Relaxed structures: Sc4AuGa3

One point defect at a time was put into Sc4AuGa3: Sc-on-Ga antisite (site 1 of 2); Au-on-Ga antisite (site 1 of 2); Au-on-Ga antisite (site 2 of 2). The perfect cell has 32 atoms. Its lattice was held, and the atoms relaxed.

Sc4AuGa3 (P4/mmm), relaxed in r2SCAN:
{"group": "P4/mmm", "cell": {"a": 3.364, "c": 13.352}, "sites": [["Au", "1c", 0.5, 0.5, 0], ["Ga", "1d", 0.5, 0.5, 0.5], ["Ga", "2h", 0.5, 0.5, 0.2524], ["Sc", "2g", 0, 0, 0.1262], ["Sc", "2g", 0, 0, 0.3761]]}

Sc4AuGa3 (P4/mmm), relaxed in PBEsol:
{"group": "P4/mmm", "cell": {"a": 3.335, "c": 13.217}, "sites": [["Au", "1c", 0.5, 0.5, 0], ["Ga", "1d", 0.5, 0.5, 0.5], ["Ga", "2h", 0.5, 0.5, 0.2526], ["Sc", "2g", 0, 0, 0.1268], ["Sc", "2g", 0, 0, 0.3764]]}

Sc4AuGa3 (P4/mmm), relaxed in r2SCAN+rVV10:
{"group": "P4/mmm", "cell": {"a": 3.352, "c": 13.304}, "sites": [["Au", "1c", 0.5, 0.5, 0], ["Ga", "1d", 0.5, 0.5, 0.5], ["Ga", "2h", 0.5, 0.5, 0.2524], ["Sc", "2g", 0, 0, 0.1264], ["Sc", "2g", 0, 0, 0.3761]]}

A neutral Sc-on-Ga antisite (site 1 of 2) in Sc4AuGa3 (P4/mmm), 32-atom cell, relaxed in r2SCAN:
{"group": "I4/mmm", "cell": {"a": 6.729, "c": 26.704}, "sites": [["Au", "4d", 0, 0.5, 0.25], ["Au", "4e", 0, 0, 0.2421], ["Ga", "2a", 0, 0, 0], ["Ga", "4c", 0, 0.5, 0], ["Ga", "4e", 0, 0, 0.1309], ["Ga", "4e", 0, 0, 0.3844], ["Ga", "8g", 0, 0.5, 0.1252], ["Sc", "2b", 0, 0, 0.5], ["Sc", "16m", 0.2397, 0.2397, 0.064], ["Sc", "16m", 0.2412, 0.2412, 0.3124]]}

A neutral Sc-on-Ga antisite (site 1 of 2) in Sc4AuGa3 (P4/mmm), 32-atom cell, relaxed in PBEsol:
{"group": "I4/mmm", "cell": {"a": 6.67, "c": 26.434}, "sites": [["Au", "4d", 0, 0.5, 0.25], ["Au", "4e", 0, 0, 0.2424], ["Ga", "2a", 0, 0, 0], ["Ga", "4c", 0, 0.5, 0], ["Ga", "4e", 0, 0, 0.1302], ["Ga", "4e", 0, 0, 0.3839], ["Ga", "8g", 0, 0.5, 0.1251], ["Sc", "2b", 0, 0, 0.5], ["Sc", "16m", 0.2406, 0.2406, 0.0637], ["Sc", "16m", 0.2416, 0.2416, 0.3126]]}

A neutral Sc-on-Ga antisite (site 1 of 2) in Sc4AuGa3 (P4/mmm), 32-atom cell, relaxed in r2SCAN+rVV10:
{"group": "I4/mmm", "cell": {"a": 6.704, "c": 26.607}, "sites": [["Au", "4d", 0, 0.5, 0.25], ["Au", "4e", 0, 0, 0.242], ["Ga", "2a", 0, 0, 0], ["Ga", "4c", 0, 0.5, 0], ["Ga", "4e", 0, 0, 0.1309], ["Ga", "4e", 0, 0, 0.3842], ["Ga", "8g", 0, 0.5, 0.1253], ["Sc", "2b", 0, 0, 0.5], ["Sc", "16m", 0.2398, 0.2398, 0.064], ["Sc", "16m", 0.2411, 0.2411, 0.3124]]}

A neutral Au-on-Ga antisite (site 1 of 2) in Sc4AuGa3 (P4/mmm), 32-atom cell, relaxed in r2SCAN:
{"group": "I4/mmm", "cell": {"a": 6.729, "c": 26.704}, "sites": [["Au", "2b", 0, 0, 0.5], ["Au", "4d", 0, 0.5, 0.25], ["Au", "4e", 0, 0, 0.2463], ["Ga", "2a", 0, 0, 0], ["Ga", "4c", 0, 0.5, 0], ["Ga", "4e", 0, 0, 0.1253], ["Ga", "4e", 0, 0, 0.3777], ["Ga", "8g", 0, 0.5, 0.1241], ["Sc", "16m", 0.2474, 0.2474, 0.313], ["Sc", "16m", 0.2486, 0.2486, 0.0623]]}

A neutral Au-on-Ga antisite (site 1 of 2) in Sc4AuGa3 (P4/mmm), 32-atom cell, relaxed in PBEsol:
{"group": "I4/mmm", "cell": {"a": 6.67, "c": 26.434}, "sites": [["Au", "2b", 0, 0, 0.5], ["Au", "4d", 0, 0.5, 0.25], ["Au", "4e", 0, 0, 0.2476], ["Ga", "2a", 0, 0, 0], ["Ga", "4c", 0, 0.5, 0], ["Ga", "4e", 0, 0, 0.125], ["Ga", "4e", 0, 0, 0.3775], ["Ga", "8g", 0, 0.5, 0.1241], ["Sc", "16m", 0.2481, 0.2481, 0.3131], ["Sc", "16m", 0.2486, 0.2486, 0.0623]]}

A neutral Au-on-Ga antisite (site 1 of 2) in Sc4AuGa3 (P4/mmm), 32-atom cell, relaxed in r2SCAN+rVV10:
{"group": "I4/mmm", "cell": {"a": 6.704, "c": 26.607}, "sites": [["Au", "2b", 0, 0, 0.5], ["Au", "4d", 0, 0.5, 0.25], ["Au", "4e", 0, 0, 0.2466], ["Ga", "2a", 0, 0, 0], ["Ga", "4c", 0, 0.5, 0], ["Ga", "4e", 0, 0, 0.1253], ["Ga", "4e", 0, 0, 0.3776], ["Ga", "8g", 0, 0.5, 0.1241], ["Sc", "16m", 0.2475, 0.2475, 0.313], ["Sc", "16m", 0.2486, 0.2486, 0.0623]]}

A neutral Au-on-Ga antisite (site 2 of 2) in Sc4AuGa3 (P4/mmm), 32-atom cell, relaxed in r2SCAN:
{"group": "I4mm", "cell": {"a": 6.729, "c": 26.704}, "sites": [["Au", "2a", 0, 0, 0.2426], ["Au", "2a", 0, 0, 0.3846], ["Au", "2a", 0, 0, 0.7573], ["Au", "4b", 0, 0.5, 0.2486], ["Ga", "2a", 0, 0, 0.0012], ["Ga", "2a", 0, 0, 0.1262], ["Ga", "2a", 0, 0, 0.4975], ["Ga", "2a", 0, 0, 0.6224], ["Ga", "2a", 0, 0, 0.8728], ["Ga", "4b", 0, 0.5, 0.0004], ["Ga", "4b", 0, 0.5, 0.1238], ["Ga", "4b", 0, 0.5, 0.3758], ["Sc", "8c", 0.2437, 0.2437, 0.3128], ["Sc", "8c", 0.2451, 0.2451, 0.9383], ["Sc", "8c", 0.2451, 0.2451, 0.6865], ["Sc", "8c", 0.2493, 0.2493, 0.062]]}

A neutral Au-on-Ga antisite (site 2 of 2) in Sc4AuGa3 (P4/mmm), 32-atom cell, relaxed in PBEsol:
{"group": "I4mm", "cell": {"a": 6.67, "c": 26.434}, "sites": [["Au", "2a", 0, 0, 0.243], ["Au", "2a", 0, 0, 0.3845], ["Au", "2a", 0, 0, 0.756], ["Au", "4b", 0, 0.5, 0.2487], ["Ga", "2a", 0, 0, 0.0012], ["Ga", "2a", 0, 0, 0.126], ["Ga", "2a", 0, 0, 0.4977], ["Ga", "2a", 0, 0, 0.6222], ["Ga", "2a", 0, 0, 0.8731], ["Ga", "4b", 0, 0.5, 0.0005], ["Ga", "4b", 0, 0.5, 0.1237], ["Ga", "4b", 0, 0.5, 0.3759], ["Sc", "8c", 0.2439, 0.2439, 0.3129], ["Sc", "8c", 0.2452, 0.2452, 0.9385], ["Sc", "8c", 0.2457, 0.2457, 0.6863], ["Sc", "8c", 0.2493, 0.2493, 0.0619]]}

A neutral Au-on-Ga antisite (site 2 of 2) in Sc4AuGa3 (P4/mmm), 32-atom cell, relaxed in r2SCAN+rVV10:
{"group": "I4mm", "cell": {"a": 6.704, "c": 26.607}, "sites": [["Au", "2a", 0, 0, 0.2427], ["Au", "2a", 0, 0, 0.3845], ["Au", "2a", 0, 0, 0.7572], ["Au", "4b", 0, 0.5, 0.2486], ["Ga", "2a", 0, 0, 0.0012], ["Ga", "2a", 0, 0, 0.1263], ["Ga", "2a", 0, 0, 0.4975], ["Ga", "2a", 0, 0, 0.6223], ["Ga", "2a", 0, 0, 0.8727], ["Ga", "4b", 0, 0.5, 0.0004], ["Ga", "4b", 0, 0.5, 0.1239], ["Ga", "4b", 0, 0.5, 0.3757], ["Sc", "8c", 0.2435, 0.2435, 0.3128], ["Sc", "8c", 0.245, 0.245, 0.9383], ["Sc", "8c", 0.245, 0.245, 0.6865], ["Sc", "8c", 0.2493, 0.2493, 0.062]]}
